Relaxed structures: NaBi

One point defect at a time was put into NaBi: Na-on-Bi antisite; Bi interstitial; O interstitial. The perfect cell has 32 atoms. Its lattice was held, and the atoms relaxed.

NaBi (P4/mmm), relaxed in PBEsol (VASP):
{"group": "P4/mmm", "cell": {"a": 3.4, "c": 4.811}, "sites": [["Bi", "1a", 0, 0, 0], ["Na", "1d", 0.5, 0.5, 0.5]]}

A neutral Na-on-Bi antisite in NaBi (P4/mmm), 32-atom cell, relaxed in PBEsol (VASP):
{"group": "I4/mmm", "cell": {"a": 13.6, "c": 9.623}, "sites": [["Bi", "2b", 0, 0, 0.5], ["Bi", "4c", 0, 0.5, 0], ["Bi", "8h", 0.2491, 0.2491, 0], ["Bi", "8i", 0, 0.2491, 0], ["Bi", "8j", 0, 0.2524, 0.5], ["Na", "2a", 0, 0, 0], ["Na", "16k", 0.1242, 0.3758, 0.25], ["Na", "16m", 0.1291, 0.1291, 0.2551]]}

A neutral Bi interstitial in NaBi (P4/mmm), 32-atom cell, relaxed in PBEsol (VASP):
33
Lattice="0 0 9.6226 6.7998 6.7998 4.8113 -6.7998 6.7998 -4.8113" pbc="T T T"
Bi -5.094 6.851 -2.406
Bi -0.073 6.852 -0.05
Bi -3.324 3.403 0.109
Bi -3.309 6.854 0.201
Na -1.535 1.735 2.406
Na 1.699 2.839 2.406
Na -1.591 5.081 2.406
Na 1.697 5.471 2.406
Na 1.706 8.232 2.406
Na -1.586 8.622 2.406
Na 1.693 10.863 2.406
Na -1.538 11.968 2.406
Bi -3.309 6.854 4.61
Bi -3.324 3.403 4.702
Bi -0.078 3.499 4.921
Bi 3.476 3.498 4.923
Bi -0.073 6.852 4.861
Bi 3.475 6.851 4.862
Bi -0.078 10.205 4.924
Na -1.808 1.82 7.217
Na 1.699 1.832 7.217
Na -1.867 5.168 7.217
Na 1.699 5.189 7.217
Na -1.864 8.535 7.217
Na 1.701 8.513 7.217
Na 1.7 11.871 7.217
Bi -0.078 3.499 9.512
Bi 3.476 3.498 9.511
Bi -0.078 10.205 9.51
Bi 3.475 6.851 9.571
Bi 6.711 6.849 9.82
Na 4.987 5.083 12.028
Bi 6.711 6.849 14.237

A neutral O interstitial in NaBi (P4/mmm), 32-atom cell, relaxed in PBEsol (VASP):
{"group": "I4mm", "cell": {"a": 13.6, "c": 9.623}, "sites": [["Bi", "2a", 0, 0, 0.2728], ["Bi", "2a", 0, 0, 0.723], ["Bi", "4b", 0, 0.5, 0.2576], ["Bi", "8c", 0.2494, 0.2494, 0.757], ["Bi", "8d", 0, 0.2497, 0.7536], ["Bi", "8d", 0, 0.2515, 0.2616], ["Na", "8c", 0.1167, 0.1167, 0.0038], ["Na", "8c", 0.1309, 0.1309, 0.5058], ["Na", "16e", 0.1233, 0.373, 0.0074], ["O", "2a", 0, 0, 0.0524]]}
